Relaxed structures: Rb3Au3Sb2

In Rb3Au3Sb2, one Au atom in 12 was replaced by Co, Pt or Pb. All runs used one cell of 32 atoms, in which the atoms and the lattice relaxed.

Rb3Au3Sb2 (R-3m), relaxed in PBEsol (VASP):
{"group": "R-3m", "cell": {"a": 6.394, "c": 21.87}, "sites": [["Au", "9e", 0, 0.5, 0], ["Rb", "3b", 0, 0, 0.5], ["Rb", "6c", 0, 0, 0.0812], ["Sb", "6c", 0, 0, 0.246]]}

Rb3Au3Sb2 (R-3m), relaxed in revTPSS (VASP):
{"group": "R-3m", "cell": {"a": 6.416, "c": 22.206}, "sites": [["Au", "9e", 0, 0.5, 0], ["Rb", "3b", 0, 0, 0.5], ["Rb", "6c", 0, 0, 0.0809], ["Sb", "6c", 0, 0, 0.247]]}

Co substituting for Au in Rb3Au3Sb2 (R-3m), 1 in 12, spin-polarized, relaxed in PBEsol (VASP):
{"group": "C2/m", "cell": {"a": 16.127, "b": 13.012, "c": 10.367, "beta": 109.16}, "sites": [["Au", "2a", 0, 0, 0], ["Au", "4f", 0.25, 0.25, 0.5], ["Au", "8j", 0.1191, 0.3877, 0.2069], ["Au", "8j", 0.128, 0.1257, 0.2569], ["Co", "2b", 0, 0.5, 0], ["Rb", "4h", 0, 0.2462, 0.5], ["Rb", "4i", 0.164, 0.5, 0.5676], ["Rb", "4i", 0.1706, 0, 0.5875], ["Rb", "4i", 0.2458, 0, 0.009], ["Rb", "8j", 0.0801, 0.2447, 0.913], ["Sb", "4i", 0.0015, 0, 0.7444], ["Sb", "4i", 0.0164, 0.5, 0.7676], ["Sb", "8j", 0.2489, 0.2439, 0.7543]]}

Pt substituting for Au in Rb3Au3Sb2 (R-3m), 1 in 12, spin-polarized, relaxed in PBEsol (VASP):
{"group": "C2/m", "cell": {"a": 16.073, "b": 12.945, "c": 10.449, "beta": 108.4}, "sites": [["Au", "2a", 0, 0, 0], ["Au", "4f", 0.25, 0.25, 0.5], ["Au", "8j", 0.1245, 0.3869, 0.2144], ["Au", "8j", 0.1267, 0.1228, 0.2525], ["Pt", "2b", 0, 0.5, 0], ["Rb", "4h", 0, 0.2479, 0.5], ["Rb", "4i", 0.1657, 0.5, 0.572], ["Rb", "4i", 0.169, 0, 0.5825], ["Rb", "4i", 0.2491, 0.5, 0.9943], ["Rb", "8j", 0.08, 0.2484, 0.9157], ["Sb", "4i", 0.0055, 0, 0.7482], ["Sb", "4i", 0.0107, 0.5, 0.7559], ["Sb", "8j", 0.247, 0.248, 0.751]]}

Pb substituting for Au in Rb3Au3Sb2 (R-3m), 1 in 12, relaxed in PBEsol (VASP):
{"group": "C2/m", "cell": {"a": 16.329, "b": 12.945, "c": 10.326, "beta": 109.44}, "sites": [["Au", "2a", 0, 0, 0], ["Au", "4f", 0.25, 0.25, 0.5], ["Au", "8j", 0.1186, 0.3768, 0.2639], ["Au", "8j", 0.1191, 0.1322, 0.2488], ["Pb", "2b", 0, 0.5, 0], ["Rb", "4h", 0, 0.2493, 0.5], ["Rb", "4i", 0.1697, 0, 0.5857], ["Rb", "4i", 0.187, 0.5, 0.5985], ["Rb", "4i", 0.2438, 0, 0.0031], ["Rb", "8j", 0.0813, 0.2495, 0.9085], ["Sb", "4i", 0.0034, 0, 0.7447], ["Sb", "4i", 0.0036, 0.5, 0.6974], ["Sb", "8j", 0.2462, 0.2578, 0.2409]]}

Pb substituting for Au in Rb3Au3Sb2 (R-3m), 1 in 12, relaxed in revTPSS (VASP):
{"group": "C2/m", "cell": {"a": 16.535, "b": 12.959, "c": 10.45, "beta": 109.87}, "sites": [["Au", "2a", 0, 0, 0], ["Au", "4f", 0.25, 0.25, 0.5], ["Au", "8j", 0.1195, 0.3764, 0.2643], ["Au", "8j", 0.1196, 0.1304, 0.2479], ["Pb", "2b", 0, 0.5, 0], ["Rb", "4h", 0, 0.2489, 0.5], ["Rb", "4i", 0.1701, 0, 0.584], ["Rb", "4i", 0.1854, 0.5, 0.5972], ["Rb", "4i", 0.2452, 0, 0.0029], ["Rb", "8j", 0.081, 0.2494, 0.9094], ["Sb", "4i", 0.0027, 0.5, 0.7007], ["Sb", "4i", 0.0036, 0, 0.7466], ["Sb", "8j", 0.2458, 0.2567, 0.2427]]}
